Relaxed structures: Ru2B3

Shear strain was applied to Ru2B3 between [11-20] and [0001]. The strain is the decrease of the right angle between them, in hundredths of a radian. Only the atoms relaxed in the strained cells.

Ru2B3 (P63/mmc), +1.12% shear strain between [11-20] and [0001], relaxed in r2SCAN (VASP):
{"group": "C2/c", "cell": {"a": 2.91, "b": 5.04, "c": 12.776, "beta": 90.64}, "sites": [["B", "4e", 0, 0.3334, 0.75], ["B", "8f", 0.0001, 0.3334, 0.9693], ["Ru", "8f", 0.0005, 0.3333, 0.14]]}

Ru2B3 (P63/mmc), +1.12% shear strain between [11-20] and [0001], relaxed in PBEsol (VASP):
{"group": "C2/c", "cell": {"a": 2.892, "b": 5.008, "c": 12.748, "beta": 90.64}, "sites": [["B", "4e", 0, 0.3334, 0.75], ["B", "8f", 0.0002, 0.3334, 0.9692], ["Ru", "8f", 0.0005, 0.3333, 0.1401]]}

Ru2B3 (P63/mmc), +2.25% shear strain between [11-20] and [0001], relaxed in r2SCAN (VASP):
{"group": "C2/c", "cell": {"a": 2.91, "b": 5.04, "c": 12.777, "beta": 91.29}, "sites": [["B", "4e", 0, 0.3335, 0.75], ["B", "8f", 0.0003, 0.3334, 0.9693], ["Ru", "8f", 0.0011, 0.3334, 0.14]]}

Ru2B3 (P63/mmc), +2.25% shear strain between [11-20] and [0001], relaxed in PBEsol (VASP):
{"group": "C2/c", "cell": {"a": 2.892, "b": 5.008, "c": 12.749, "beta": 91.29}, "sites": [["B", "4e", 0, 0.3335, 0.75], ["B", "8f", 0.0003, 0.3334, 0.9692], ["Ru", "8f", 0.0009, 0.3334, 0.1401]]}

Ru2B3 (P63/mmc), +3.38% shear strain between [11-20] and [0001], relaxed in r2SCAN (VASP):
{"group": "C2/c", "cell": {"a": 2.91, "b": 5.04, "c": 12.778, "beta": 91.94}, "sites": [["B", "4e", 0, 0.3338, 0.75], ["B", "8f", 0.0004, 0.3335, 0.9694], ["Ru", "8f", 0.0016, 0.3334, 0.14]]}

Ru2B3 (P63/mmc), +3.38% shear strain between [11-20] and [0001], relaxed in PBEsol (VASP):
{"group": "C2/c", "cell": {"a": 2.892, "b": 5.008, "c": 12.75, "beta": 91.94}, "sites": [["B", "4e", 0, 0.3338, 0.75], ["B", "8f", 0.0005, 0.3335, 0.9692], ["Ru", "8f", 0.0014, 0.3334, 0.1401]]}
